Relaxed structures: SiCO4

In SiCO4, one C atom in 4 (site 1 of 2) was replaced by B, Al or Ge. All runs used one cell of 24 atoms, in which the atoms and the lattice relaxed.

B substituting for C (site 1 of 2) in SiCO4 (P1), 1 in 4, spin-polarized, relaxed in PBEsol (Quantum ESPRESSO):
24
Lattice="-2.7576 2.7651 5.28 -2.9919 -6.022 0.2989 3.1539 -3.3081 5.6591" pbc="T T T"
C -0.897 -0.529 1.459
O 0.149 -0.987 2.246
B -3.896 -4.342 2.901
O -0.412 -3.505 3.422
O -2.776 -4.633 3.795
O -2.448 -1.983 3.784
O -0.948 -8.001 4.059
Si -1.803 -3.41 4.261
O -1.44 -3.419 5.852
O 2.806 -3.385 5.925
O -3.093 -4.673 6.768
O 1.336 -4.847 6.854
C -2.088 -3.744 7.026
O -1.598 -0.728 7.098
O -0.333 -6.738 7.479
Si -1.282 0.854 7.506
O -2.785 -2.641 7.597
O 1.602 -2.826 7.749
Si 0.124 -5.216 7.912
O -1.165 -4.213 7.928
C -2.173 -1.503 8.124
O -1.23 -1.827 9.09
O -1.693 -6.912 9.36
Si -0.195 -0.653 9.608

Al substituting for C (site 1 of 2) in SiCO4 (P1), 1 in 4, spin-polarized, relaxed in PBEsol (Quantum ESPRESSO):
24
Lattice="-2.6365 2.806 5.3825 -3.2109 -6.1111 0.1193 3.1863 -3.0954 5.7135" pbc="T T T"
O -1.782 -1.799 1.21
C -1.081 -0.613 1.37
O 0.316 -0.812 1.463
O -1.531 0.028 2.46
Al -4.043 -4.572 3.102
O -0.402 -3.325 3.267
O -1.318 -7.863 3.754
O -2.578 -2.144 3.807
O -2.531 -4.813 3.958
Si -1.723 -3.462 4.269
O -1.271 -3.303 5.842
O 1.852 -2.924 5.953
O -2.985 -4.494 6.732
C -1.975 -3.572 7.003
O -1.428 -0.519 7.056
Si -1.107 1.085 7.427
O -0.475 -6.554 7.497
O -2.656 -2.418 7.51
Si 0.12 -5.123 7.958
O -1.107 -4.018 7.966
C -2.043 -1.292 8.06
O -1.124 -1.596 9.05
O -1.986 -6.844 9.835
Si -0.3 -0.32 9.794

Ge substituting for C (site 1 of 2) in SiCO4 (P1), 1 in 4, relaxed in PBEsol (Quantum ESPRESSO):
24
Lattice="-2.6533 2.818 5.3759 -3.1812 -6.1393 0.1468 3.1538 -3.1298 5.6965" pbc="T T T"
O -1.794 -1.772 1.247
C -1.077 -0.602 1.367
O 0.286 -0.781 1.592
O -1.626 0.086 2.454
Ge -4.025 -4.564 3.091
O -0.396 -3.373 3.286
O -1.233 -7.945 3.764
O -2.601 -2.207 3.803
O -2.531 -4.862 3.961
O -5.091 -3.789 4.234
Si -1.699 -3.492 4.271
O -1.276 -3.355 5.846
O 1.897 -2.953 5.936
O -3.023 -4.506 6.721
C -2.005 -3.602 7.013
O -1.494 -0.508 7.02
Si -1.139 1.067 7.416
O -0.536 -6.599 7.451
O -2.669 -2.437 7.496
Si 0.067 -5.155 7.945
O -1.144 -4.058 7.973
C -2.046 -1.309 8.045
O -1.089 -1.623 8.986
Si -0.319 -0.375 9.766
